Relaxed structures: SrMg4AgZn2

In SrMg4AgZn2, one Ag atom in 4 was replaced by Cd, In or Au. All runs used one cell of 32 atoms, in which the atoms and the lattice relaxed.

SrMg4AgZn2 (R-3m), relaxed in r2SCAN:
{"group": "R-3m", "cell": {"a": 4.66, "c": 29.299}, "sites": [["Ag", "3b", 0, 0, 0.5], ["Mg", "6c", 0, 0, 0.1349], ["Mg", "6c", 0, 0, 0.4095], ["Sr", "3a", 0, 0, 0], ["Zn", "6c", 0, 0, 0.2438]]}

SrMg4AgZn2 (R-3m), relaxed in PBEsol:
{"group": "R-3m", "cell": {"a": 4.648, "c": 28.666}, "sites": [["Ag", "3b", 0, 0, 0.5], ["Mg", "6c", 0, 0, 0.1344], ["Mg", "6c", 0, 0, 0.4074], ["Sr", "3a", 0, 0, 0], ["Zn", "6c", 0, 0, 0.2451]]}

SrMg4AgZn2 (R-3m), relaxed in r2SCAN+D3(BJ)-ATM:
{"group": "R-3m", "cell": {"a": 4.638, "c": 28.946}, "sites": [["Ag", "3b", 0, 0, 0.5], ["Mg", "6c", 0, 0, 0.1348], ["Mg", "6c", 0, 0, 0.4089], ["Sr", "3a", 0, 0, 0], ["Zn", "6c", 0, 0, 0.2439]]}

SrMg4AgZn2 (R-3m), relaxed in HSE06:
{"group": "R-3m", "cell": {"a": 4.709, "c": 29.433}, "sites": [["Ag", "3b", 0, 0, 0.5], ["Mg", "6c", 0, 0, 0.1349], ["Mg", "6c", 0, 0, 0.4088], ["Sr", "3a", 0, 0, 0], ["Zn", "6c", 0, 0, 0.2437]]}

Cd substituting for Ag in SrMg4AgZn2 (R-3m), 1 in 4, relaxed in r2SCAN:
{"group": "R-3m", "cell": {"a": 9.335, "c": 29.417}, "sites": [["Ag", "9e", 0, 0.5, 0], ["Cd", "3a", 0, 0, 0], ["Mg", "6c", 0, 0, 0.0931], ["Mg", "6c", 0, 0, 0.3651], ["Mg", "18h", 0.0025, 0.5012, 0.0906], ["Mg", "18h", 0.0081, 0.5041, 0.3669], ["Sr", "3b", 0, 0, 0.5], ["Sr", "9d", 0, 0.5, 0.5], ["Zn", "6c", 0, 0, 0.2492], ["Zn", "18h", 0.0012, 0.5006, 0.7431]]}

Cd substituting for Ag in SrMg4AgZn2 (R-3m), 1 in 4, relaxed in PBEsol:
{"group": "R-3m", "cell": {"a": 9.296, "c": 28.932}, "sites": [["Ag", "9d", 0, 0.5, 0.5], ["Cd", "3b", 0, 0, 0.5], ["Mg", "6c", 0, 0, 0.1347], ["Mg", "6c", 0, 0, 0.405], ["Mg", "18h", 0.0032, 0.5016, 0.5924], ["Mg", "18h", 0.009, 0.5045, 0.8673], ["Sr", "3a", 0, 0, 0], ["Sr", "9e", 0, 0.5, 0], ["Zn", "6c", 0, 0, 0.2533], ["Zn", "18h", 0.0014, 0.5007, 0.2431]]}

Cd substituting for Ag in SrMg4AgZn2 (R-3m), 1 in 4, relaxed in r2SCAN+D3(BJ)-ATM:
{"group": "R-3m", "cell": {"a": 9.282, "c": 29.157}, "sites": [["Ag", "9d", 0, 0.5, 0.5], ["Cd", "3b", 0, 0, 0.5], ["Mg", "6c", 0, 0, 0.1351], ["Mg", "6c", 0, 0, 0.4064], ["Mg", "18h", 0.0028, 0.5014, 0.5911], ["Mg", "18h", 0.0081, 0.5041, 0.8669], ["Sr", "3a", 0, 0, 0], ["Sr", "9e", 0, 0.5, 0], ["Zn", "6c", 0, 0, 0.2506], ["Zn", "18h", 0.0013, 0.5006, 0.2426]]}

Cd substituting for Ag in SrMg4AgZn2 (R-3m), 1 in 4, relaxed in HSE06:
{"group": "R-3m", "cell": {"a": 9.43, "c": 29.59}, "sites": [["Ag", "9d", 0, 0.5, 0.5], ["Cd", "3b", 0, 0, 0.5], ["Mg", "6c", 0, 0, 0.135], ["Mg", "6c", 0, 0, 0.406], ["Mg", "18h", 0.0029, 0.5014, 0.5912], ["Mg", "18h", 0.009, 0.5045, 0.8671], ["Sr", "3a", 0, 0, 0], ["Sr", "9e", 0, 0.5, 0], ["Zn", "6c", 0, 0, 0.2519], ["Zn", "18h", 0.0014, 0.5007, 0.2424]]}

In substituting for Ag in SrMg4AgZn2 (R-3m), 1 in 4, relaxed in r2SCAN:
{"group": "R-3m", "cell": {"a": 9.352, "c": 29.45}, "sites": [["Ag", "9e", 0, 0.5, 0], ["In", "3a", 0, 0, 0], ["Mg", "6c", 0, 0, 0.0946], ["Mg", "6c", 0, 0, 0.3658], ["Mg", "18h", 0.0024, 0.5012, 0.0907], ["Mg", "18h", 0.0116, 0.5058, 0.3679], ["Sr", "3b", 0, 0, 0.5], ["Sr", "9d", 0, 0.5, 0.5], ["Zn", "6c", 0, 0, 0.247], ["Zn", "18h", 0.0011, 0.5005, 0.7451]]}

In substituting for Ag in SrMg4AgZn2 (R-3m), 1 in 4, relaxed in PBEsol:
{"group": "R-3m", "cell": {"a": 9.306, "c": 29.014}, "sites": [["Ag", "9d", 0, 0.5, 0.5], ["In", "3b", 0, 0, 0.5], ["Mg", "6c", 0, 0, 0.134], ["Mg", "6c", 0, 0, 0.4035], ["Mg", "18h", 0.0032, 0.5016, 0.5924], ["Mg", "18h", 0.013, 0.5065, 0.8683], ["Sr", "3a", 0, 0, 0], ["Sr", "9e", 0, 0.5, 0], ["Zn", "6c", 0, 0, 0.2555], ["Zn", "18h", 0.0016, 0.5008, 0.2448]]}

In substituting for Ag in SrMg4AgZn2 (R-3m), 1 in 4, relaxed in r2SCAN+D3(BJ)-ATM:
{"group": "R-3m", "cell": {"a": 9.299, "c": 29.177}, "sites": [["Ag", "9e", 0, 0.5, 0], ["In", "3a", 0, 0, 0], ["Mg", "6c", 0, 0, 0.0952], ["Mg", "6c", 0, 0, 0.3658], ["Mg", "18h", 0.0027, 0.5013, 0.0912], ["Mg", "18h", 0.0115, 0.5058, 0.3679], ["Sr", "3b", 0, 0, 0.5], ["Sr", "9d", 0, 0.5, 0.5], ["Zn", "6c", 0, 0, 0.2476], ["Zn", "18h", 0.0012, 0.5006, 0.7448]]}

In substituting for Ag in SrMg4AgZn2 (R-3m), 1 in 4, relaxed in HSE06:
{"group": "R-3m", "cell": {"a": 9.447, "c": 29.611}, "sites": [["Ag", "9e", 0, 0.5, 0], ["In", "3a", 0, 0, 0], ["Mg", "6c", 0, 0, 0.0954], ["Mg", "6c", 0, 0, 0.3657], ["Mg", "18h", 0.0026, 0.5013, 0.0913], ["Mg", "18h", 0.012, 0.506, 0.368], ["Sr", "3b", 0, 0, 0.5], ["Sr", "9d", 0, 0.5, 0.5], ["Zn", "6c", 0, 0, 0.2465], ["Zn", "18h", 0.0013, 0.5006, 0.7446]]}

Au substituting for Ag in SrMg4AgZn2 (R-3m), 1 in 4, relaxed in r2SCAN (doubtful):
{"group": "R-3m", "cell": {"a": 9.315, "c": 29.317}, "sites": [["Ag", "9e", 0, 0.5, 0], ["Au", "3a", 0, 0, 0], ["Mg", "6c", 0, 0, 0.0897], ["Mg", "6c", 0, 0, 0.3668], ["Mg", "18h", 0.0045, 0.5022, 0.9097], ["Mg", "18h", 0.005, 0.5025, 0.6357], ["Sr", "3b", 0, 0, 0.5], ["Sr", "9d", 0, 0.5, 0.5], ["Zn", "6c", 0, 0, 0.2626], ["Zn", "18h", 0.0025, 0.5013, 0.2518]]}

Au substituting for Ag in SrMg4AgZn2 (R-3m), 1 in 4, relaxed in PBEsol:
{"group": "R-3m", "cell": {"a": 9.29, "c": 28.715}, "sites": [["Ag", "9d", 0, 0.5, 0.5], ["Au", "3b", 0, 0, 0.5], ["Mg", "6c", 0, 0, 0.1325], ["Mg", "6c", 0, 0, 0.4082], ["Mg", "18h", 0.0045, 0.5022, 0.4076], ["Mg", "18h", 0.0048, 0.5024, 0.1351], ["Sr", "3a", 0, 0, 0], ["Sr", "9e", 0, 0.5, 0], ["Zn", "6c", 0, 0, 0.2377], ["Zn", "18h", 0.0021, 0.5011, 0.7504]]}

Au substituting for Ag in SrMg4AgZn2 (R-3m), 1 in 4, relaxed in r2SCAN+D3(BJ)-ATM:
{"group": "R-3m", "cell": {"a": 9.275, "c": 28.95}, "sites": [["Ag", "9d", 0, 0.5, 0.5], ["Au", "3b", 0, 0, 0.5], ["Mg", "6c", 0, 0, 0.1335], ["Mg", "6c", 0, 0, 0.4096], ["Mg", "18h", 0.0037, 0.5019, 0.409], ["Mg", "18h", 0.0044, 0.5022, 0.1355], ["Sr", "3a", 0, 0, 0], ["Sr", "9e", 0, 0.5, 0], ["Zn", "6c", 0, 0, 0.2387], ["Zn", "18h", 0.0024, 0.5012, 0.7525]]}

Au substituting for Ag in SrMg4AgZn2 (R-3m), 1 in 4, relaxed in HSE06:
{"group": "R-3m", "cell": {"a": 9.407, "c": 29.474}, "sites": [["Ag", "9e", 0, 0.5, 0], ["Au", "3a", 0, 0, 0], ["Mg", "6c", 0, 0, 0.0902], ["Mg", "6c", 0, 0, 0.3671], ["Mg", "18h", 0.0051, 0.5025, 0.909], ["Mg", "18h", 0.0056, 0.5028, 0.6359], ["Sr", "3b", 0, 0, 0.5], ["Sr", "9d", 0, 0.5, 0.5], ["Zn", "6c", 0, 0, 0.2634], ["Zn", "18h", 0.0027, 0.5013, 0.252]]}
